Relaxed structures: Cs2HfBrI5

In Cs2HfBrI5, one Br atom in 4 was replaced by S, Cl or Te. All runs used one cell of 36 atoms, in which the atoms and the lattice relaxed.

S substituting for Br in Cs2HfBrI5 (I4mm), 1 in 4, relaxed in r2SCAN:
{"group": "I4mm", "cell": {"a": 11.747, "c": 22.995}, "sites": [["Br", "2a", 0, 0, 0.0103], ["Br", "4b", 0, 0.5, 0.2605], ["Cs", "8c", 0.2435, 0.2435, 0.5012], ["Cs", "8c", 0.2481, 0.2481, 0.7499], ["Hf", "2a", 0, 0, 0.1223], ["Hf", "2a", 0, 0, 0.6112], ["Hf", "4b", 0, 0.5, 0.3728], ["I", "2a", 0, 0, 0.2474], ["I", "2a", 0, 0, 0.7465], ["I", "4b", 0, 0.5, 0.4978], ["I", "8d", 0, 0.2432, 0.1251], ["I", "8d", 0, 0.244, 0.626], ["I", "8d", 0, 0.2569, 0.3753], ["I", "8d", 0, 0.257, 0.8757], ["S", "2a", 0, 0, 0.5116]]}

S substituting for Br in Cs2HfBrI5 (I4mm), 1 in 4, relaxed in PBEsol:
{"group": "I4mm", "cell": {"a": 11.321, "c": 22.995}, "sites": [["Br", "2a", 0, 0, 0.0101], ["Br", "4b", 0, 0.5, 0.2607], ["Cs", "8c", 0.2371, 0.2371, 0.5007], ["Cs", "8c", 0.2464, 0.2464, 0.7506], ["Hf", "2a", 0, 0, 0.1212], ["Hf", "2a", 0, 0, 0.6122], ["Hf", "4b", 0, 0.5, 0.3727], ["I", "2a", 0, 0, 0.2456], ["I", "2a", 0, 0, 0.7461], ["I", "4b", 0, 0.5, 0.4967], ["I", "8d", 0, 0.2497, 0.1245], ["I", "8d", 0, 0.2501, 0.3741], ["I", "8d", 0, 0.2508, 0.8766], ["I", "8d", 0, 0.2511, 0.6275], ["S", "2a", 0, 0, 0.5131]]}

Cl substituting for Br in Cs2HfBrI5 (I4mm), 1 in 4, relaxed in r2SCAN:
{"group": "I4mm", "cell": {"a": 11.772, "c": 23.087}, "sites": [["Br", "2a", 0, 0, 0.0112], ["Br", "4b", 0, 0.5, 0.2612], ["Cl", "2a", 0, 0, 0.517], ["Cs", "8c", 0.2492, 0.2492, 0], ["Cs", "8c", 0.2493, 0.2493, 0.7498], ["Hf", "2a", 0, 0, 0.1235], ["Hf", "2a", 0, 0, 0.6214], ["Hf", "4b", 0, 0.5, 0.3733], ["I", "2a", 0, 0, 0.2472], ["I", "2a", 0, 0, 0.746], ["I", "4b", 0, 0.5, 0.497], ["I", "8d", 0, 0.2429, 0.1251], ["I", "8d", 0, 0.243, 0.6238], ["I", "8d", 0, 0.257, 0.3753], ["I", "8d", 0, 0.2571, 0.8749]]}

Cl substituting for Br in Cs2HfBrI5 (I4mm), 1 in 4, relaxed in PBEsol:
{"group": "I4mm", "cell": {"a": 11.5, "c": 22.578}, "sites": [["Br", "2a", 0, 0, 0.0092], ["Br", "4b", 0, 0.5, 0.2592], ["Cl", "2a", 0, 0, 0.5152], ["Cs", "8c", 0.2491, 0.2491, 0.9999], ["Cs", "8c", 0.2493, 0.2493, 0.7498], ["Hf", "2a", 0, 0, 0.1233], ["Hf", "2a", 0, 0, 0.6213], ["Hf", "4b", 0, 0.5, 0.3732], ["I", "2a", 0, 0, 0.2487], ["I", "2a", 0, 0, 0.7476], ["I", "4b", 0, 0.5, 0.4986], ["I", "8d", 0, 0.2465, 0.1251], ["I", "8d", 0, 0.2466, 0.6241], ["I", "8d", 0, 0.2535, 0.3753], ["I", "8d", 0, 0.2535, 0.875]]}

Te substituting for Br in Cs2HfBrI5 (I4mm), 1 in 4, spin-polarized, relaxed in r2SCAN:
{"group": "I4mm", "cell": {"a": 11.797, "c": 23.134}, "sites": [["Br", "2a", 0, 0, 0.0122], ["Br", "4b", 0, 0.5, 0.2613], ["Cs", "8c", 0.2465, 0.2465, 0.0001], ["Cs", "8c", 0.2489, 0.2489, 0.7503], ["Hf", "2a", 0, 0, 0.1245], ["Hf", "2a", 0, 0, 0.6233], ["Hf", "4b", 0, 0.5, 0.3733], ["I", "2a", 0, 0, 0.2477], ["I", "2a", 0, 0, 0.7482], ["I", "4b", 0, 0.5, 0.497], ["I", "8d", 0, 0.2425, 0.1258], ["I", "8d", 0, 0.2429, 0.6244], ["I", "8d", 0, 0.2575, 0.8751], ["I", "8d", 0, 0.2579, 0.375], ["Te", "2a", 0, 0, 0.5023]]}

Te substituting for Br in Cs2HfBrI5 (I4mm), 1 in 4, spin-polarized, relaxed in PBEsol:
{"group": "I4mm", "cell": {"a": 11.524, "c": 22.511}, "sites": [["Br", "2a", 0, 0, 0.0103], ["Br", "4b", 0, 0.5, 0.2594], ["Cs", "8c", 0.2469, 0.2469, 0.0005], ["Cs", "8c", 0.248, 0.248, 0.7502], ["Hf", "2a", 0, 0, 0.1249], ["Hf", "2a", 0, 0, 0.6198], ["Hf", "4b", 0, 0.5, 0.3738], ["I", "2a", 0, 0, 0.2505], ["I", "2a", 0, 0, 0.748], ["I", "4b", 0, 0.5, 0.4996], ["I", "8d", 0, 0.246, 0.1265], ["I", "8d", 0, 0.2464, 0.6232], ["I", "8d", 0, 0.254, 0.8754], ["I", "8d", 0, 0.2542, 0.3762], ["Te", "2a", 0, 0, 0.497]]}
